Relaxed structures: ZrGeO4

Biaxial strain was applied to ZrGeO4 in the (001) plane. Positive strain is tensile. The atoms and the rest of the lattice relaxed, so that the only stress is the imposed one.

ZrGeO4 (I41/a), relaxed in r2SCAN (VASP):
{"group": "I4_1/a", "origin": 2, "cell": {"a": 4.879, "c": 10.591}, "sites": [["Ge", "4b", 0, 0.25, 0.625], ["O", "16f", 0.1723, 0.4832, 0.2932], ["Zr", "4a", 0, 0.25, 0.125]]}

ZrGeO4 (I41/a), -0.5% biaxial strain in the (001) plane, relaxed in r2SCAN (VASP):
{"group": "I4_1/a", "origin": 2, "cell": {"a": 4.854, "c": 10.638}, "sites": [["Ge", "4b", 0, 0.25, 0.625], ["O", "16f", 0.1731, 0.4834, 0.2931], ["Zr", "4a", 0, 0.25, 0.125]]}

ZrGeO4 (I41/a), -0.5% biaxial strain in the (001) plane, relaxed in PBEsol (VASP):
{"group": "I4_1/a", "origin": 2, "cell": {"a": 4.844, "c": 10.58}, "sites": [["Ge", "4a", 0, 0.25, 0.125], ["O", "16f", 0.1747, 0.4832, 0.7921], ["Zr", "4b", 0, 0.25, 0.625]]}

ZrGeO4 (I41/a), -0.5% biaxial strain in the (001) plane, relaxed in HSE06 (VASP):
{"group": "I4_1/a", "origin": 2, "cell": {"a": 4.838, "c": 10.599}, "sites": [["Ge", "4b", 0, 0.25, 0.625], ["O", "16f", 0.1724, 0.4835, 0.2933], ["Zr", "4a", 0, 0.25, 0.125]]}

ZrGeO4 (I41/a), -1% biaxial strain in the (001) plane, relaxed in r2SCAN (VASP):
{"group": "I4_1/a", "origin": 2, "cell": {"a": 4.83, "c": 10.686}, "sites": [["Ge", "4a", 0, 0.25, 0.125], ["O", "16f", 0.1737, 0.4836, 0.7931], ["Zr", "4b", 0, 0.25, 0.625]]}

ZrGeO4 (I41/a), -1% biaxial strain in the (001) plane, relaxed in PBEsol (VASP):
{"group": "I4_1/a", "origin": 2, "cell": {"a": 4.82, "c": 10.626}, "sites": [["Ge", "4b", 0, 0.25, 0.625], ["O", "16f", 0.1752, 0.4834, 0.292], ["Zr", "4a", 0, 0.25, 0.125]]}

ZrGeO4 (I41/a), -1% biaxial strain in the (001) plane, relaxed in HSE06 (VASP):
{"group": "I4_1/a", "origin": 2, "cell": {"a": 4.814, "c": 10.647}, "sites": [["Ge", "4b", 0, 0.25, 0.625], ["O", "16f", 0.1731, 0.4837, 0.2932], ["Zr", "4a", 0, 0.25, 0.125]]}

ZrGeO4 (I41/a), -1.5% biaxial strain in the (001) plane, relaxed in r2SCAN (VASP):
{"group": "I4_1/a", "origin": 2, "cell": {"a": 4.806, "c": 10.736}, "sites": [["Ge", "4b", 0, 0.25, 0.625], ["O", "16f", 0.1743, 0.4838, 0.293], ["Zr", "4a", 0, 0.25, 0.125]]}

ZrGeO4 (I41/a), -1.5% biaxial strain in the (001) plane, relaxed in PBEsol (VASP):
{"group": "I4_1/a", "origin": 2, "cell": {"a": 4.796, "c": 10.674}, "sites": [["Ge", "4b", 0, 0.25, 0.625], ["O", "16f", 0.1758, 0.4835, 0.2919], ["Zr", "4a", 0, 0.25, 0.125]]}

ZrGeO4 (I41/a), -1.5% biaxial strain in the (001) plane, other dimensions held, relaxed in r2SCAN (VASP):
{"group": "I4_1/a", "origin": 2, "cell": {"a": 4.806, "c": 10.591}, "sites": [["Ge", "4b", 0, 0.25, 0.625], ["O", "16f", 0.1739, 0.4841, 0.2922], ["Zr", "4a", 0, 0.25, 0.125]]}

ZrGeO4 (I41/a), -1.5% biaxial strain in the (001) plane, other dimensions held, relaxed in PBEsol (VASP):
{"group": "I4_1/a", "origin": 2, "cell": {"a": 4.796, "c": 10.535}, "sites": [["Ge", "4b", 0, 0.25, 0.625], ["O", "16f", 0.1756, 0.484, 0.2911], ["Zr", "4a", 0, 0.25, 0.125]]}

ZrGeO4 (I41/a), -1.5% biaxial strain in the (001) plane, other dimensions held, relaxed in HSE06 (VASP):
{"group": "I4_1/a", "origin": 2, "cell": {"a": 4.79, "c": 10.552}, "sites": [["Ge", "4b", 0, 0.25, 0.625], ["O", "16f", 0.1733, 0.4841, 0.2923], ["Zr", "4a", 0, 0.25, 0.125]]}
